Computed properties of Fe2Co3Pt7Cu2 (P4mm)

Fe2Co3Pt7Cu2 was derived from Fe2Co3Pt7Ni2 (P4mm; itself made from CoPt by substitution) by replacing Ni by Cu.

The geometry is from PBEsol (VASP, 500 eV cutoff) under symmetry constraints. Values from the machine-learned potential SevenNet-0 follow a separate relaxation.

Computing times, on virtual CPUs of a shared server
Method | k-points | One run
PBEsol (VASP) | 12×12×1 | 7.7 min on 16 CPUs
SevenNet-0 | n/a | under 1 s on 1 CPU
One run is the wall time to compute the 14-atom cell from scratch, at fixed geometry with those k-points, plus any analysis of its bands, orbitals and charges, which differs between methods.

The density of states is a broadened average over interpolated bands, and can be 20% or more from the value at the Fermi level itself. The spins were started parallel, and another order may lie lower.

Property | PBEsol | SevenNet-0
Formation energy (eV/atom) | −0.135 | −0.133
Spin moment per atom (μB) | 0.98 | n/a
Volume per atom (Å³) | 13.17 | 13.69
Bulk modulus (GPa) | n/a | 191
Density of states within 0.4 eV of E_F (states/eV per atom) | 0.91 | n/a

It has no band gap in PBEsol, and the states at the Fermi level are mainly Co d and Pt d. Local-orbital PBE in the program CP2K has no result, as it didn't converge within the allowed steps.

At 0 K, SevenNet-0 finds no imaginary vibration at the zone centre.

The crystal is tetragonal (P4mm). Its primitive cell in extended XYZ format, in Å:
14
Lattice="2.6898 0 0 0 2.6898 0 0 0 25.4767" pbc="T T T"
Fe 0 0 10.896
Fe 0 0 14.601
Co 0 0 3.593
Co 0 0 7.225
Co 0 0 21.86
Cu 0 0 25.473
Cu 0 0 18.256
Pt 1.345 1.345 1.843
Pt 1.345 1.345 5.422
Pt 1.345 1.345 9.032
Pt 1.345 1.345 12.743
Pt 1.345 1.345 16.405
Pt 1.345 1.345 20.097
Pt 1.345 1.345 23.629